Relaxed structures: TaNbN2

Films of TaNbN2 with (010) faces were cut to different thicknesses. Each has the bulk's composition, and bare surfaces. Indices refer to the conventional cell of the ordered crystal (Pmc21). The in-plane lattice was held at the bulk's, and all atoms relaxed.

The (010) surface of TaNbN2 (Pmc21), 5.7 Å film, relaxed in PBE (VASP):
8
Lattice="5.6788 0 0 0 3.2039 0 0 0 17.4547" pbc="T T F"
N 1.891 1.602 6.597
Nb 3.043 0 7.206
Ta 0.1 1.602 7.469
N 5.017 0 8.35
N 2.178 0 9.105
Ta 2.939 1.602 9.986
Nb 0.204 0 10.249
N 4.731 1.602 10.858

The (010) surface of TaNbN2 (Pmc21), 11.5 Å film, relaxed in PBE (VASP):
16
Lattice="5.6788 0 0 0 3.2039 0 0 0 23.183" pbc="T T F"
N 1.982 1.602 6.639
Ta 0.108 1.602 7.238
Nb 2.686 0 7.616
N 4.712 0 7.786
N 2.493 0 9.628
Nb 0.375 0 9.676
N 4.885 1.602 10.389
Ta 2.862 1.602 10.893
Ta 0.023 1.602 12.29
N 2.046 1.602 12.794
Nb 3.214 0 13.507
N 5.332 0 13.555
N 1.872 0 15.397
Nb 5.525 0 15.567
Ta 2.947 1.602 15.945
N 4.822 1.602 16.544

The (010) surface of TaNbN2 (Pmc21), 17.2 Å film, relaxed in PBE (VASP):
24
Lattice="5.6788 0 0 0 3.2039 0 0 0 28.9113" pbc="T T F"
N 1.956 1.602 6.639
Ta 0.086 1.602 7.24
Nb 2.657 0 7.625
N 4.68 0 7.773
N 2.461 0 9.614
Nb 0.338 0 9.668
N 4.822 1.602 10.378
Ta 2.787 1.602 10.936
Ta 5.648 1.602 12.248
N 2.005 1.602 12.918
Nb 3.185 0 13.445
N 5.207 0 13.504
N 2.368 0 15.407
Nb 0.346 0 15.466
N 4.845 1.602 15.993
Ta 2.809 1.602 16.663
Ta 5.627 1.602 17.975
N 1.983 1.602 18.533
Nb 3.177 0 19.243
N 5.301 0 19.297
N 1.841 0 21.138
Nb 5.496 0 21.287
Ta 2.925 1.602 21.672
N 4.796 1.602 22.273
